Relaxed structures: Mn4GaC2As

Hydrostatic pressure was applied to Mn4GaC2As. The atoms and the lattice relaxed at each pressure.

Mn4GaC2As (P-6m2), spin-polarized, relaxed in LDA (GPAW):
{"group": "P-6m2", "cell": {"a": 2.893, "c": 11.467}, "sites": [["As", "1d", "1/3", "2/3", 0.5], ["C", "2i", "2/3", "1/3", 0.2534], ["Ga", "1a", 0, 0, 0], ["Mn", "2g", 0, 0, 0.3415], ["Mn", "2h", "1/3", "2/3", 0.1708]]}

Mn4GaC2As (P-6m2), spin-polarized, relaxed in SCAN (VASP):
{"group": "P-6m2", "cell": {"a": 2.963, "c": 11.785}, "sites": [["As", "1d", "1/3", "2/3", 0.5], ["C", "2i", "2/3", "1/3", 0.2539], ["Ga", "1a", 0, 0, 0], ["Mn", "2g", 0, 0, 0.3445], ["Mn", "2h", "1/3", "2/3", 0.1693]]}

Mn4GaC2As (P-6m2), at 1.5 GPa, spin-polarized, relaxed in r2SCAN (VASP):
{"group": "P-6m2", "cell": {"a": 2.976, "c": 11.815}, "sites": [["As", "1d", "1/3", "2/3", 0.5], ["C", "2i", "2/3", "1/3", 0.2546], ["Ga", "1a", 0, 0, 0], ["Mn", "2g", 0, 0, 0.3442], ["Mn", "2h", "1/3", "2/3", 0.1699]]}

Mn4GaC2As (P-6m2), at 1.5 GPa, spin-polarized, relaxed in PBEsol (VASP):
{"group": "P-6m2", "cell": {"a": 2.915, "c": 11.567}, "sites": [["As", "1d", "1/3", "2/3", 0.5], ["C", "2i", "2/3", "1/3", 0.2538], ["Ga", "1a", 0, 0, 0], ["Mn", "2g", 0, 0, 0.3438], ["Mn", "2h", "1/3", "2/3", 0.1704]]}

Mn4GaC2As (P-6m2), at 1.5 GPa, spin-polarized, relaxed in SCAN (VASP):
{"group": "P-6m2", "cell": {"a": 2.955, "c": 11.701}, "sites": [["As", "1d", "1/3", "2/3", 0.5], ["C", "2i", "2/3", "1/3", 0.2542], ["Ga", "1a", 0, 0, 0], ["Mn", "2g", 0, 0, 0.3456], ["Mn", "2h", "1/3", "2/3", 0.1696]]}

Mn4GaC2As (P-6m2), at 3 GPa, spin-polarized, relaxed in r2SCAN (VASP):
{"group": "P-6m2", "cell": {"a": 2.966, "c": 11.762}, "sites": [["As", "1d", "1/3", "2/3", 0.5], ["C", "2i", "2/3", "1/3", 0.2546], ["Ga", "1a", 0, 0, 0], ["Mn", "2g", 0, 0, 0.3446], ["Mn", "2h", "1/3", "2/3", 0.1697]]}

Mn4GaC2As (P-6m2), at 3 GPa, spin-polarized, relaxed in PBEsol (VASP):
{"group": "P-6m2", "cell": {"a": 2.907, "c": 11.544}, "sites": [["As", "1d", "1/3", "2/3", 0.5], ["C", "2i", "2/3", "1/3", 0.2536], ["Ga", "1a", 0, 0, 0], ["Mn", "2g", 0, 0, 0.3438], ["Mn", "2h", "1/3", "2/3", 0.17]]}

Mn4GaC2As (P-6m2), at 3 GPa, spin-polarized, relaxed in SCAN (VASP):
{"group": "P-6m2", "cell": {"a": 2.947, "c": 11.651}, "sites": [["As", "1d", "1/3", "2/3", 0.5], ["C", "2i", "2/3", "1/3", 0.2542], ["Ga", "1a", 0, 0, 0], ["Mn", "2g", 0, 0, 0.3461], ["Mn", "2h", "1/3", "2/3", 0.1696]]}

Mn4GaC2As (P-6m2), at 4.5 GPa, spin-polarized, relaxed in r2SCAN (VASP):
{"group": "P-6m2", "cell": {"a": 2.957, "c": 11.704}, "sites": [["As", "1d", "1/3", "2/3", 0.5], ["C", "2i", "2/3", "1/3", 0.2547], ["Ga", "1a", 0, 0, 0], ["Mn", "2g", 0, 0, 0.345], ["Mn", "2h", "1/3", "2/3", 0.1696]]}

Mn4GaC2As (P-6m2), at 4.5 GPa, spin-polarized, relaxed in PBEsol (VASP):
{"group": "P-6m2", "cell": {"a": 2.9, "c": 11.522}, "sites": [["As", "1d", "1/3", "2/3", 0.5], ["C", "2i", "2/3", "1/3", 0.2535], ["Ga", "1a", 0, 0, 0], ["Mn", "2g", 0, 0, 0.3438], ["Mn", "2h", "1/3", "2/3", 0.1697]]}

Mn4GaC2As (P-6m2), at 4.5 GPa, spin-polarized, relaxed in LDA (GPAW) (doubtful):
{"group": "P-6m2", "cell": {"a": 2.867, "c": 11.427}, "sites": [["As", "1d", "1/3", "2/3", 0.5], ["C", "2i", "2/3", "1/3", 0.253], ["Ga", "1a", 0, 0, 0], ["Mn", "2g", 0, 0, 0.3413], ["Mn", "2h", "1/3", "2/3", 0.1697]]}

Mn4GaC2As (P-6m2), at 4.5 GPa, spin-polarized, relaxed in SCAN (VASP):
{"group": "P-6m2", "cell": {"a": 2.939, "c": 11.615}, "sites": [["As", "1d", "1/3", "2/3", 0.5], ["C", "2i", "2/3", "1/3", 0.2541], ["Ga", "1a", 0, 0, 0], ["Mn", "2g", 0, 0, 0.3464], ["Mn", "2h", "1/3", "2/3", 0.1693]]}
